Relaxed structures: ZrO2

A uniaxial stress strained ZrO2 along [110]. Positive strain is tensile. The atoms and the rest of the lattice relaxed, so that the only stress is the imposed one.

ZrO2 (P42/nmc), +1% uniaxial strain along [110], relaxed in PBEsol (VASP):
{"group": "Ccce", "origin": 2, "cell": {"a": 5.06, "b": 5.123, "c": 5.169}, "sites": [["O", "8h", 0.25, 0, 0.0484], ["Zr", "4b", 0, 0.25, 0.75]]}

ZrO2 (P42/nmc), +1% uniaxial strain along [110], relaxed in PBE (GPAW):
{"group": "Ccce", "origin": 2, "cell": {"a": 5.094, "b": 5.158, "c": 5.258}, "sites": [["O", "8h", 0.25, 0, 0.0578], ["Zr", "4b", 0, 0.25, 0.75]]}

ZrO2 (P42/nmc), +1% uniaxial strain along [110], relaxed in LDA (SIESTA):
{"group": "Ccce", "origin": 2, "cell": {"a": 5.031, "b": 5.094, "c": 5.111}, "sites": [["O", "8h", 0.25, 0, 0.0421], ["Zr", "4b", 0, 0.25, 0.75]]}

ZrO2 (P42/nmc), +2% uniaxial strain along [110], relaxed in PBEsol (VASP):
{"group": "Ccce", "origin": 2, "cell": {"a": 5.048, "b": 5.174, "c": 5.163}, "sites": [["O", "8h", 0.25, 0, 0.0493], ["Zr", "4b", 0, 0.25, 0.75]]}

ZrO2 (P42/nmc), +2% uniaxial strain along [110], relaxed in PBE (GPAW):
{"group": "Ccce", "origin": 2, "cell": {"a": 5.081, "b": 5.209, "c": 5.254}, "sites": [["O", "8h", 0.25, 0, 0.0587], ["Zr", "4b", 0, 0.25, 0.75]]}

ZrO2 (P42/nmc), +2% uniaxial strain along [110], relaxed in LDA (SIESTA):
{"group": "Ccce", "origin": 2, "cell": {"a": 5.019, "b": 5.144, "c": 5.107}, "sites": [["O", "8h", 0.25, 0, 0.0431], ["Zr", "4b", 0, 0.25, 0.75]]}

ZrO2 (P42/nmc), +3% uniaxial strain along [110], relaxed in PBEsol (VASP):
{"group": "Ccce", "origin": 2, "cell": {"a": 5.035, "b": 5.225, "c": 5.159}, "sites": [["O", "8h", 0.25, 0, 0.0505], ["Zr", "4b", 0, 0.25, 0.75]]}

ZrO2 (P42/nmc), +3% uniaxial strain along [110], relaxed in PBE (GPAW):
{"group": "Ccce", "origin": 2, "cell": {"a": 5.068, "b": 5.26, "c": 5.251}, "sites": [["O", "8h", 0.25, 0, 0.0598], ["Zr", "4b", 0, 0.25, 0.75]]}

ZrO2 (P42/nmc), +3% uniaxial strain along [110], relaxed in LDA (SIESTA):
{"group": "Ccce", "origin": 2, "cell": {"a": 5.008, "b": 5.195, "c": 5.102}, "sites": [["O", "8h", 0.25, 0, 0.0445], ["Zr", "4b", 0, 0.25, 0.75]]}

ZrO2 (P42/nmc), +3% uniaxial strain along [110], other dimensions held, relaxed in PBEsol (VASP):
{"group": "Ccce", "origin": 2, "cell": {"a": 5.073, "b": 5.225, "c": 5.176}, "sites": [["O", "8h", 0.25, 0, 0.0524], ["Zr", "4b", 0, 0.25, 0.75]]}

ZrO2 (P42/nmc), +3% uniaxial strain along [110], other dimensions held, relaxed in PBE (GPAW):
{"group": "Ccce", "origin": 2, "cell": {"a": 5.107, "b": 5.26, "c": 5.266}, "sites": [["O", "8h", 0.25, 0, 0.0616], ["Zr", "4b", 0, 0.25, 0.75]]}

ZrO2 (P42/nmc), +3% uniaxial strain along [110], other dimensions held, relaxed in LDA (SIESTA):
{"group": "Ccce", "origin": 2, "cell": {"a": 5.043, "b": 5.195, "c": 5.118}, "sites": [["O", "8h", 0.25, 0, 0.0462], ["Zr", "4b", 0, 0.25, 0.75]]}
